In4Al2N5P (P3m1)

This crystal was derived from Ga4Al2N5P (P3m1; itself made from GaN by substitution) by replacing Ga by In.

Structure relaxed by r2SCAN in our DFT code. Relaxed separately: LDA (our DFT code) and the machine-learned potential MACE-MPA-0.

Computing times, on virtual CPUs of a shared Intel Xeon (Granite Rapids) server
Method | k-points | One run
r2SCAN (our DFT code) | 9×9×2 | 1.7 min on 1 CPU
r2SCAN (VASP) | 9×9×2 | not given
LDA (our DFT code) | 9×9×2 | 78 s on 1 CPU
LAK (VASP) | 9×9×2 | not given
HSEsol (our DFT code) | 5×5×1 | 2.1 min on 1 CPU
MACE-MPA-0 | n/a | under 1 s on 1 CPU
One run is the wall time to compute the 12-atom cell from scratch, at fixed geometry with those k-points, plus any analysis of its bands, orbitals and charges, which differs between methods.

The formation energy's elemental references include orthorhombic P.

Trigonal, P3m1 (No. 156), with a = 3.518 Å, c = 17.188 Å
N 1c (2/3, 1/3, 0.7305), 1b (1/3, 2/3, 0.8674), 1c (2/3, 1/3, 0.3731), 1c (2/3, 1/3, 0.0370), 1b (1/3, 2/3, 0.2050)
Al 1c (2/3, 1/3, 0.8388), 1c (2/3, 1/3, 0.4820)
P 1b (1/3, 2/3, 0.5405)
In 1b (1/3, 2/3, 0.6881), 1b (1/3, 2/3, 0.3303), 1c (2/3, 1/3, 0.1626), 1b (1/3, 2/3, 0.9947)

Method | Formation energy (eV/atom) | Volume per atom (Å³) | Bulk modulus (GPa)
r2SCAN | −0.392 | 15.35 | n/a
LDA | −0.426 | 14.86 | n/a
MACE-MPA-0 | −0.286 | 15.72 | 113

It has no band gap in r2SCAN.

At 0 K, MACE-MPA-0 finds no imaginary vibration in a supercell of 48 atoms.